Relaxed structures: TaAl3

In TaAl3, one Ta atom in 9 was replaced by Mn or Sn. All runs used one cell of 36 atoms, in which the atoms and the lattice relaxed.

TaAl3 (I4/mmm), relaxed in vdW-DF3-opt1 (Quantum ESPRESSO):
{"group": "I4/mmm", "cell": {"a": 3.85, "c": 8.549}, "sites": [["Al", "2b", 0, 0, 0.5], ["Al", "4d", 0, 0.5, 0.25], ["Ta", "2a", 0, 0, 0]]}

TaAl3 (I4/mmm), relaxed in r2SCAN+rVV10 (our DFT code):
{"group": "I4/mmm", "cell": {"a": 3.83, "c": 8.491}, "sites": [["Al", "2b", 0, 0, 0.5], ["Al", "4d", 0, 0.5, 0.25], ["Ta", "2a", 0, 0, 0]]}

Mn substituting for Ta in TaAl3 (I4/mmm), 1 in 9, spin-polarized, relaxed in r2SCAN (our DFT code):
{"group": "I4/mmm", "cell": {"a": 11.504, "c": 8.46}, "sites": [["Al", "2b", 0, 0, 0.5], ["Al", "4d", 0, 0.5, 0.25], ["Al", "8h", 0.1634, 0.1634, 0], ["Al", "8j", 0, 0.3328, 0.5], ["Al", "16k", 0.1667, 0.3333, 0.25], ["Al", "16n", 0, 0.1665, 0.2478], ["Mn", "2a", 0, 0, 0], ["Ta", "8h", 0.1661, 0.1661, 0.5], ["Ta", "8i", 0, 0.3346, 0]]}

Mn substituting for Ta in TaAl3 (I4/mmm), 1 in 9, spin-polarized, relaxed in PBEsol (our DFT code):
{"group": "I4/mmm", "cell": {"a": 11.473, "c": 8.445}, "sites": [["Al", "2b", 0, 0, 0.5], ["Al", "4d", 0, 0.5, 0.25], ["Al", "8h", 0.1623, 0.1623, 0], ["Al", "8j", 0, 0.3328, 0.5], ["Al", "16k", 0.1667, 0.3333, 0.25], ["Al", "16n", 0, 0.1663, 0.2474], ["Mn", "2a", 0, 0, 0], ["Ta", "8h", 0.1662, 0.1662, 0.5], ["Ta", "8i", 0, 0.3345, 0]]}

Mn substituting for Ta in TaAl3 (I4/mmm), 1 in 9, spin-polarized, relaxed in r2SCAN+rVV10 (our DFT code):
{"group": "I4/mmm", "cell": {"a": 11.485, "c": 8.446}, "sites": [["Al", "2b", 0, 0, 0.5], ["Al", "4d", 0, 0.5, 0.25], ["Al", "8h", 0.1633, 0.1633, 0], ["Al", "8j", 0, 0.3328, 0.5], ["Al", "16k", 0.1667, 0.3333, 0.25], ["Al", "16n", 0, 0.1665, 0.2477], ["Mn", "2a", 0, 0, 0], ["Ta", "8h", 0.1661, 0.1661, 0.5], ["Ta", "8i", 0, 0.3346, 0]]}

Mn substituting for Ta in TaAl3 (I4/mmm), 1 in 9, spin-polarized, relaxed in HSE06 (our DFT code):
{"group": "I4/mmm", "cell": {"a": 11.52, "c": 8.498}, "sites": [["Al", "2b", 0, 0, 0.5], ["Al", "4d", 0, 0.5, 0.25], ["Al", "8h", 0.1649, 0.1649, 0], ["Al", "8j", 0, 0.3329, 0.5], ["Al", "16k", 0.1667, 0.3333, 0.25], ["Al", "16n", 0, 0.1671, 0.2488], ["Mn", "2a", 0, 0, 0], ["Ta", "8h", 0.1659, 0.1659, 0.5], ["Ta", "8i", 0, 0.3343, 0]]}

Sn substituting for Ta in TaAl3 (I4/mmm), 1 in 9, relaxed in r2SCAN (our DFT code):
{"group": "I4/mmm", "cell": {"a": 11.636, "c": 8.511}, "sites": [["Al", "2b", 0, 0, 0.5], ["Al", "4d", 0, 0.5, 0.25], ["Al", "8h", 0.1717, 0.1717, 0], ["Al", "8j", 0, 0.3341, 0.5], ["Al", "16k", 0.1666, 0.3334, 0.25], ["Al", "16n", 0, 0.1726, 0.2544], ["Sn", "2a", 0, 0, 0], ["Ta", "8h", 0.1646, 0.1646, 0.5], ["Ta", "8i", 0, 0.3337, 0]]}

Sn substituting for Ta in TaAl3 (I4/mmm), 1 in 9, relaxed in PBEsol (our DFT code):
{"group": "I4/mmm", "cell": {"a": 11.62, "c": 8.511}, "sites": [["Al", "2b", 0, 0, 0.5], ["Al", "4d", 0, 0.5, 0.25], ["Al", "8h", 0.1716, 0.1716, 0], ["Al", "8j", 0, 0.3342, 0.5], ["Al", "16k", 0.1667, 0.3333, 0.25], ["Al", "16n", 0, 0.1726, 0.2549], ["Sn", "2a", 0, 0, 0], ["Ta", "8h", 0.1645, 0.1645, 0.5], ["Ta", "8i", 0, 0.3337, 0]]}

Sn substituting for Ta in TaAl3 (I4/mmm), 1 in 9, relaxed in vdW-DF3-opt1 (Quantum ESPRESSO):
{"group": "I4/mmm", "cell": {"a": 11.685, "c": 8.562}, "sites": [["Al", "2b", 0, 0, 0.5], ["Al", "4d", 0, 0.5, 0.25], ["Al", "8h", 0.1717, 0.1717, 0], ["Al", "8j", 0, 0.3343, 0.5], ["Al", "16k", 0.1667, 0.3333, 0.25], ["Al", "16n", 0, 0.1726, 0.2551], ["Sn", "2a", 0, 0, 0], ["Ta", "8h", 0.1645, 0.1645, 0.5], ["Ta", "8i", 0, 0.3336, 0]]}

Sn substituting for Ta in TaAl3 (I4/mmm), 1 in 9, relaxed in r2SCAN+rVV10 (our DFT code):
{"group": "I4/mmm", "cell": {"a": 11.618, "c": 8.496}, "sites": [["Al", "2b", 0, 0, 0.5], ["Al", "4d", 0, 0.5, 0.25], ["Al", "8h", 0.1716, 0.1716, 0], ["Al", "8j", 0, 0.3341, 0.5], ["Al", "16k", 0.1666, 0.3334, 0.25], ["Al", "16n", 0, 0.1725, 0.2543], ["Sn", "2a", 0, 0, 0], ["Ta", "8h", 0.1645, 0.1645, 0.5], ["Ta", "8i", 0, 0.3338, 0]]}

Sn substituting for Ta in TaAl3 (I4/mmm), 1 in 9, relaxed in HSE06 (our DFT code):
{"group": "I4/mmm", "cell": {"a": 11.64, "c": 8.544}, "sites": [["Al", "2b", 0, 0, 0.5], ["Al", "4d", 0, 0.5, 0.25], ["Al", "8h", 0.1721, 0.1721, 0], ["Al", "8j", 0, 0.3341, 0.5], ["Al", "16k", 0.1667, 0.3333, 0.25], ["Al", "16n", 0, 0.1728, 0.2553], ["Sn", "2a", 0, 0, 0], ["Ta", "8h", 0.1645, 0.1645, 0.5], ["Ta", "8i", 0, 0.3333, 0]]}
